Relaxed structures: Sr2PrSbO6

One point defect at a time was put into Sr2PrSbO6: Sb-on-Sr antisite; Pr vacancy; Kr interstitial. The perfect cell has 40 atoms. Its lattice was held, and the atoms relaxed.

A neutral Pr vacancy in Sr2PrSbO6 (P21/c), 40-atom cell, spin-polarized, relaxed in PBEsol:
{"group": "P-1", "cell": {"a": 8.361, "b": 8.361, "c": 10.16, "alpha": 113.53, "beta": 113.53, "gamma": 91.21}, "sites": [["O", "2i", 0.0305, 0.7311, 0.0359], ["O", "2i", 0.0342, 0.2237, 0.4666], ["O", "2i", 0.0995, 0.563, 0.7581], ["O", "2i", 0.1761, 0.1379, 0.7396], ["O", "2i", 0.191, 0.9545, 0.944], ["O", "2i", 0.2006, 0.9317, 0.4582], ["O", "2i", 0.2772, 0.5636, 0.5338], ["O", "2i", 0.3027, 0.5208, 0.0323], ["O", "2i", 0.3358, 0.3428, 0.2606], ["O", "2i", 0.3898, 0.8877, 0.2149], ["O", "2i", 0.4618, 0.7489, 0.9419], ["O", "2i", 0.4811, 0.2954, 0.5407], ["Pr", "1g", 0, 0.5, 0.5], ["Pr", "2i", 0.2467, 0.2398, 0.9988], ["Sb", "1b", 0, 0, 0.5], ["Sb", "1h", 0.5, 0.5, 0.5], ["Sb", "2i", 0.245, 0.7396, 0.9865], ["Sr", "2i", 0.181, 0.6335, 0.2629], ["Sr", "2i", 0.1898, 0.0881, 0.2878], ["Sr", "2i", 0.3642, 0.894, 0.7254], ["Sr", "2i", 0.371, 0.3793, 0.7482]]}
